Au4In4SnSb3 (Amm2)

Au4In4SnSb3 was built from AuInSn (Amm2; itself made from AuIn2 by substitution) by replacing 75% of the Sn by Sb in an ordered pattern.

The geometry is from r2SCAN (VASP, 450 eV cutoff) under symmetry constraints. Values from PBEsol (VASP) and the machine-learned potential MACE-MPA-0 follow a separate relaxation.

Computing times, on virtual CPUs of a shared AMD EPYC server
Method | k-points | One run
r2SCAN (VASP) | 7×4×4 | not given
r2SCAN (GPAW) | 7×4×4 | 23 min on 8 CPUs
PBEsol (VASP) | 7×4×4 | not given
SCAN (VASP) | 7×4×4 | not given
MACE-MPA-0 | n/a | under 1 s on 1 CPU
One run is the wall time to compute the 12-atom cell from scratch, at fixed geometry with those k-points, plus any analysis of its bands, orbitals and charges, which differs between methods.

The density of states is a broadened average over interpolated bands, and can be 20% or more from the value at the Fermi level itself.

Orthorhombic, Amm2 (No. 38), with a = 4.669 Å, b = 9.628 Å, c = 13.364 Å
In 2a (0, 0, 0.3728), 2a (0, 0, 0.1295), 4e (1/2, 0.247, 0.3762)
Sb 4e (1/2, 0.250, 0.1223), 2a (0, 0, 0.8750)
Sn 2a (0, 0, 0.6242)
Au 4d (0, 0.243, 0.2532), 2b (1/2, 0, 0.0023), 2b (1/2, 0, 0.4928)

Formation energy (eV/atom): r2SCAN gives −0.119, PBEsol gives −0.128, MACE-MPA-0 gives −0.135
Volume per atom (Å³): r2SCAN gives 25.03, PBEsol gives 24.45, MACE-MPA-0 gives 26.07
Density of states within 0.4 eV of E_F (states/eV per atom): r2SCAN gives 0.36, PBEsol gives 0.39

It has no band gap in r2SCAN.

At 0 K, MACE-MPA-0 finds almost no stiffness against one strain.